Crystal record: Pb5CdS3Te3 (P3m1)

The starting structure is that of PbTe (Fm-3m), with 1/6 of the Pb replaced by Cd and 1/2 of the Te replaced by S in one ordered arrangement.

How was it computed?
We optimised the atoms and lattice with plane-wave r2SCAN in VASP, keeping the symmetry. We then ran G0W0@r2SCAN (VASP) on the result.

Computing times, on virtual CPUs of a shared Intel Xeon server
Method | k-points | One run
r2SCAN (VASP) | 6×6×1 | 6.2 min on 2 CPUs
r2SCAN+rVV10 (VASP) | 6×6×1 | 9.7 min on 8 CPUs
r2SCANh (VASP) | 4×4×1 | 2.3 min on 16 CPUs
HSE06 (VASP) | 4×4×1 | 2.2 min on 16 CPUs
G0W0@r2SCAN (VASP) | 4×4×1 | 33 min on 16 CPUs
evGW0@r2SCAN (VASP) | 3×3×1 | 24 min on 16 CPUs
One run is the wall time to compute the 12-atom cell from scratch, at fixed geometry with those k-points, plus any analysis of its bands, orbitals and charges, which differs between methods.

A machine-learned potential finds that this structure, once disturbed, distorts and gains at least 7 meV per atom. The G0W0@r2SCAN k-mesh misses a band edge, which was reached by a step of 0.30 eV along the r2SCAN bands. Spin-orbit coupling is left out of the properties listed below, though the crystal holds Pb and Te. The formation energy's elemental references include the S8 molecule. Optical values are for the mean permittivity over polarisations, from direct transitions, broadened by 0.1 eV or more, and lack excitons, local fields and phonons. They have a k-mesh of their own (8×8×2), which can leave them a few per cent off. For G0W0@r2SCAN they come from the transitions of r2SCAN, all moved by the difference between the direct gaps, which can jump by a few tenths of an eV where that gap changes its k-point or its bands. The onset of absorption is not the band gap. In tests on known crystals, it was typically 23% too low in PBEsol and 8% too low in r2SCAN.

Where are the atoms?
The crystal is trigonal (P3m1). Its primitive cell in extended XYZ format, in Å:
12
Lattice="4.3654 0 0 -2.1827 3.7806 0 0 0 21.3693" pbc="T T T"
S 0 2.52 3.931
S 2.183 1.26 7.247
S 0 0 10.583
Cd 2.183 1.26 11.977
Te 0 0 0.294
Te 0 2.52 13.658
Te 2.183 1.26 17.674
Pb 2.183 1.26 2.306
Pb 0 0 5.603
Pb 0 2.52 8.91
Pb 0 0 15.681
Pb 0 2.52 19.669

What does the calculation predict?
Property | r2SCAN | G0W0@r2SCAN
Band gap (eV) | 0.58 | 0.74
Formation energy (eV/atom) | −0.551 | n/a
Volume per atom (Å³) | 29.39 | n/a
Onset of strong absorption (10 per μm), in eV | 1.52 | 1.67

In r2SCAN the gap is direct; the valence edge is mainly Te p and Pb s. The self-consistent evGW0@r2SCAN in the program VASP gives a band gap of 0.73 eV. WC in the program GPAW disagrees on the band gap, giving 0.22 eV. PBEsol in the program VASP disagrees on the band gap, giving 0.25 eV.

What is known of its stability?
At 0 K, the machine-learned potential SevenNet-l3i5 finds it unstable, with imaginary vibration at the zone centre (down to 40i cm⁻¹).